Relaxed structures: PtSe2

A second layer was laid on a sheet of PtSe2, in different stackings. The atoms and the in-plane lattice relaxed, and the threefold axis kept the layers from sliding.

A sheet of PtSe2, relaxed in PBE+D3(BJ) (VASP):
3
Lattice="3.2096 -1.853 0 0 3.7061 0 0 0 15.5595" pbc="T T F"
Se 2.14 0 6.455
Pt 0 0 7.78
Se 1.07 1.853 9.105

A sheet of PtSe2, two layers, parallel, Se over Pt, relaxed in PBE+D3(BJ) (VASP):
6
Lattice="3.2105 -1.8536 0 0 3.7072 0 0 0 21.1848" pbc="T T F"
Se 0 0 6.482
Pt 1.07 1.854 7.81
Se 2.14 0 9.129
Se 1.07 1.854 12.056
Pt 2.14 0 13.375
Se 0 0 14.703

A sheet of PtSe2, two layers, parallel, Se over Se, relaxed in PBE+D3(BJ) (VASP):
6
Lattice="3.2105 -1.8536 0 0 3.7072 0 0 0 21.8848" pbc="T T F"
Se 0 0 6.531
Pt 1.07 1.854 7.856
Se 2.14 0 9.178
Se 2.14 0 12.706
Pt 0 0 14.028
Se 1.07 1.854 15.353

A sheet of PtSe2, two layers, parallel, Se over a deeper Se, relaxed in PBE+D3(BJ) (VASP):
6
Lattice="3.2336 -1.8669 0 0 3.7339 0 0 0 21.1848" pbc="T T F"
Se 0 0 6.789
Pt 1.078 1.867 8.11
Se 2.156 0 9.401
Se 0 0 11.784
Pt 1.078 1.867 13.074
Se 2.156 0 14.396

A sheet of PtSe2, two layers, turned 180°, Se over a deeper Se, relaxed in PBE+D3(BJ) (VASP):
6
Lattice="3.2202 -1.8592 0 0 3.7183 0 0 0 21.1848" pbc="T T F"
Se 0 0 6.628
Pt 1.073 1.859 7.951
Se 2.147 0 9.257
Se 0 0 11.923
Pt 2.147 0 13.237
Se 1.073 1.859 14.558
